Computed properties of HfNbV2O8 (C2/m)

HfNbV2O8 was built from HfNbIr2O8 (C2/m; itself made from IrO2 by substitution) by replacing Ir by V.

VASP relaxed the cell in PBE, with PBE PAW potentials (O, V_sv, Nb_sv, Hf_pv), a 520 eV cutoff, Gaussian smearing of 0.1 eV. A copy was also relaxed with the machine-learned potential MACE-MPA-0.

Computing times, on virtual CPUs of a shared server
Method | k-points | One run
PBE (VASP) | 6×6×7 | 3.3 min on 8 CPUs
MACE-MPA-0 | n/a | under 1 s on 1 CPU
One run is the wall time to compute the 12-atom cell from scratch, at fixed geometry with those k-points, plus any analysis of its bands, orbitals and charges, which differs between methods.

A machine-learned potential finds that this structure, once disturbed, distorts and gains at least 11 meV per atom. The density of states is a broadened average over interpolated bands, and can be 20% or more from the value at the Fermi level itself. The orbitals' densities at the program's own Fermi level add up to more than the PBE density of states. Two such values in three are over 10% too low, and some by half. PBE often misses the gap of magnetic compounds like this one. The spins were started parallel, and another order may lie lower.

The crystal is monoclinic (C2/m). Its primitive cell in extended XYZ format, in Å:
12
Lattice="-0.0161 4.6923 3.0765 -0.0161 4.6923 -3.0765 -4.6946 0.0107 0" pbc="T T T"
O -1.421 3.761 -1.477
O -0.85 1.456 0
O -3.305 5.634 -1.477
O -3.877 7.939 0
O -1.421 3.761 1.477
O -0.952 6.153 0
O -3.305 5.634 1.477
O -3.775 3.242 0
Nb -2.363 4.698 0
Hf -2.347 0.005 0
V -0.008 2.346 1.538
V -0.008 2.346 -1.538

Property | PBE | MACE-MPA-0
Formation energy (eV/atom) | −2.698 | n/a
Spin moment per atom (μB) | 0.25 | n/a
Volume per atom (Å³) | 11.29 | 11.66
Density of states within 0.4 eV of E_F (states/eV per atom) | 0.50 | n/a

It has no band gap in PBE, and the states at the Fermi level are mainly V d.

At 0 K, MACE-MPA-0 finds it unstable, with imaginary vibration at the zone centre (down to 351i cm⁻¹).